Relaxed structures: Li2AuP

Biaxial strain was applied to Li2AuP in the (0001) plane. Positive strain is tensile. Indices refer to the conventional cell of the ordered crystal (P63/mmc). The atoms and the rest of the lattice relaxed, so that the only stress is the imposed one.

Li2AuP (P63/mmc), relaxed in PBEsol (our DFT code):
{"group": "P6_3/mmc", "cell": {"a": 4.232, "c": 7.727}, "sites": [["Au", "2b", 0, 0, 0.25], ["Li", "4f", "1/3", "2/3", 0.0809], ["P", "2d", "1/3", "2/3", 0.75]]}

Li2AuP (P63/mmc), relaxed in r2SCAN (our DFT code):
{"group": "P6_3/mmc", "cell": {"a": 4.266, "c": 7.757}, "sites": [["Au", "2b", 0, 0, 0.25], ["Li", "4f", "1/3", "2/3", 0.082], ["P", "2d", "1/3", "2/3", 0.75]]}

Li2AuP (P63/mmc), relaxed in PBE+D4 (CP2K):
{"group": "P6_3/mmc", "cell": {"a": 4.255, "c": 7.621}, "sites": [["Au", "2b", 0, 0, 0.25], ["Li", "4f", "1/3", "2/3", 0.0797], ["P", "2d", "1/3", "2/3", 0.75]]}

Li2AuP (P63/mmc), -1.2% biaxial strain in the (0001) plane, relaxed in PBEsol (our DFT code):
{"group": "P6_3/mmc", "cell": {"a": 4.181, "c": 7.761}, "sites": [["Au", "2b", 0, 0, 0.25], ["Li", "4f", "1/3", "2/3", 0.0807], ["P", "2d", "1/3", "2/3", 0.75]]}

Li2AuP (P63/mmc), +1.2% biaxial strain in the (0001) plane, relaxed in PBEsol (our DFT code):
{"group": "P6_3/mmc", "cell": {"a": 4.282, "c": 7.697}, "sites": [["Au", "2b", 0, 0, 0.25], ["Li", "4f", "1/3", "2/3", 0.081], ["P", "2d", "1/3", "2/3", 0.75]]}

Li2AuP (P63/mmc), +2.4% biaxial strain in the (0001) plane, relaxed in PBEsol (our DFT code):
{"group": "P6_3/mmc", "cell": {"a": 4.333, "c": 7.67}, "sites": [["Au", "2b", 0, 0, 0.25], ["Li", "4f", "1/3", "2/3", 0.081], ["P", "2d", "1/3", "2/3", 0.75]]}

Li2AuP (P63/mmc), +2.4% biaxial strain in the (0001) plane, relaxed in r2SCAN (our DFT code):
{"group": "P6_3/mmc", "cell": {"a": 4.368, "c": 7.703}, "sites": [["Au", "2b", 0, 0, 0.25], ["Li", "4f", "1/3", "2/3", 0.0819], ["P", "2d", "1/3", "2/3", 0.75]]}

Li2AuP (P63/mmc), +2.4% biaxial strain in the (0001) plane, relaxed in PBE+D4 (CP2K):
{"group": "P6_3/mmc", "cell": {"a": 4.357, "c": 7.577}, "sites": [["Au", "2b", 0, 0, 0.25], ["Li", "4f", "1/3", "2/3", 0.0798], ["P", "2d", "1/3", "2/3", 0.75]]}

Li2AuP (P63/mmc), +2.4% biaxial strain in the (0001) plane, other dimensions held, relaxed in PBEsol (our DFT code):
{"group": "P6_3/mmc", "cell": {"a": 4.333, "c": 7.727}, "sites": [["Au", "2b", 0, 0, 0.25], ["Li", "4f", "1/3", "2/3", 0.081], ["P", "2d", "1/3", "2/3", 0.75]]}
